Relaxed structures: In3N2As

In In3N2As, every In atom was replaced by Al or Ga. Each began in the structure of In3N2As, and the atoms and the lattice relaxed within its symmetry.

In3N2As (P3m1), relaxed in PBEsol (our DFT code):
{"group": "P3m1", "cell": {"a": 3.715, "c": 9.57}, "sites": [["As", "1a", 0, 0, 0.7616], ["In", "1a", 0, 0, 0.0402], ["In", "1b", "1/3", "2/3", 0.3304], ["In", "1c", "2/3", "1/3", 0.6193], ["N", "1b", "1/3", "2/3", 0.103], ["N", "1c", "2/3", "1/3", 0.3955]]}

In3N2As (P3m1), relaxed in PBE (SIESTA):
{"group": "P3m1", "cell": {"a": 3.799, "c": 9.738}, "sites": [["As", "1a", 0, 0, 0.7606], ["In", "1a", 0, 0, 0.0398], ["In", "1b", "1/3", "2/3", 0.3305], ["In", "1c", "2/3", "1/3", 0.6202], ["N", "1b", "1/3", "2/3", 0.1029], ["N", "1c", "2/3", "1/3", 0.396]]}

Al3N2As (P3m1), relaxed in PBEsol (our DFT code):
{"group": "P3m1", "cell": {"a": 3.273, "c": 8.75}, "sites": [["Al", "1a", 0, 0, 0.049], ["Al", "1b", "1/3", "2/3", 0.3286], ["Al", "1c", "2/3", "1/3", 0.6058], ["As", "1a", 0, 0, 0.7667], ["N", "1b", "1/3", "2/3", 0.1093], ["N", "1c", "2/3", "1/3", 0.3906]]}

Al3N2As (P3m1), relaxed in PBE (SIESTA):
{"group": "P3m1", "cell": {"a": 3.333, "c": 8.782}, "sites": [["Al", "1a", 0, 0, 0.0485], ["Al", "1b", "1/3", "2/3", 0.3292], ["Al", "1c", "2/3", "1/3", 0.6078], ["As", "1a", 0, 0, 0.7643], ["N", "1b", "1/3", "2/3", 0.1089], ["N", "1c", "2/3", "1/3", 0.3913]]}

Ga3N2As (P3m1), relaxed in PBE (SIESTA):
{"group": "P3m1", "cell": {"a": 3.486, "c": 8.873}, "sites": [["As", "1a", 0, 0, 0.7579], ["Ga", "1a", 0, 0, 0.0423], ["Ga", "1b", "1/3", "2/3", 0.3304], ["Ga", "1c", "2/3", "1/3", 0.6178], ["N", "1b", "1/3", "2/3", 0.1056], ["N", "1c", "2/3", "1/3", 0.396]]}
